Relaxed structures: TaW2

Films of TaW2 were cut with (001) or (100) faces. Each has the bulk's composition, and bare surfaces. Indices refer to the conventional cell of the ordered crystal (C2/m). On the cubic axes of the simpler crystal in which Ta and W aren't told apart, (001) is of the type {310} and (100) is of the type {100}. The in-plane lattice was held at the bulk's, and all atoms relaxed.

TaW2 (C2/m), relaxed in r2SCAN (VASP):
{"group": "C2/m", "cell": {"a": 10.176, "b": 3.201, "c": 6.438, "beta": 108.76}, "sites": [["Ta", "4i", 0.1644, 0, 0.0853], ["W", "4i", 0.0004, 0.5, 0.7442], ["W", "4i", 0.1648, 0, 0.5798]]}

TaW2 (C2/m), relaxed in PBEsol (VASP):
{"group": "C2/m", "cell": {"a": 10.105, "b": 3.184, "c": 6.397, "beta": 108.66}, "sites": [["Ta", "4i", 0.1648, 0, 0.0852], ["W", "4i", 0, 0.5, 0.7448], ["W", "4i", 0.1649, 0, 0.5802]]}

The (001) surface of TaW2 (C2/m), 12.1 Å film, relaxed in r2SCAN (VASP):
12
Lattice="3.2005 0 0 -1.6003 5.0878 0 0 0 24.0878" pbc="T T F"
Ta 1.6 3.619 6.613
W 1.6 0.482 7.53
W 0 2.528 8.482
W 1.6 4.61 9.493
W 1.6 1.529 10.492
Ta 0 3.558 11.518
Ta 0 0.564 12.57
W 1.6 2.593 13.595
W 0 4.6 14.595
W 0 1.594 15.606
W 1.6 3.64 16.558
Ta 1.6 0.503 17.475

The (001) surface of TaW2 (C2/m), 12.1 Å film, relaxed in PBEsol (VASP):
12
Lattice="3.1842 0 0 -1.5921 5.0524 0 0 0 24.0878" pbc="T T F"
Ta 1.592 3.595 6.641
W 1.592 0.488 7.555
W 0 2.515 8.505
W 1.592 4.579 9.509
W 1.592 1.525 10.508
Ta 0 3.539 11.524
Ta 0 0.554 12.564
W 1.592 2.568 13.58
W 0 4.566 14.579
W 0 1.579 15.582
W 1.592 3.606 16.533
Ta 1.592 0.498 17.446

The (100) surface of TaW2 (C2/m), 9.6 Å film, relaxed in r2SCAN (VASP):
12
Lattice="3.2005 0 0 0 6.438 0 0 0 20.9438" pbc="T T F"
Ta 1.6 4.625 6.527
W 1.6 1.699 6.647
W 0 0.004 7.996
W 0 3.16 8.095
Ta 1.6 4.845 9.611
W 1.6 1.548 9.653
W 0 0.009 11.291
Ta 0 3.15 11.333
W 1.6 4.835 12.849
W 1.6 1.552 12.948
W 0 6.295 14.297
Ta 0 3.369 14.417

The (100) surface of TaW2 (C2/m), 9.6 Å film, relaxed in PBEsol (VASP):
12
Lattice="3.1842 0 0 0 6.3965 0 0 0 20.9438" pbc="T T F"
Ta 1.592 4.66 6.539
W 1.592 1.658 6.662
W 0 0.002 8.022
W 0 3.145 8.092
W 1.592 1.547 9.649
Ta 1.592 4.802 9.616
Ta 0 3.141 11.328
W 0 6.396 11.295
W 1.592 1.545 12.922
W 1.592 4.798 12.852
W 0 6.285 14.282
Ta 0 3.283 14.405
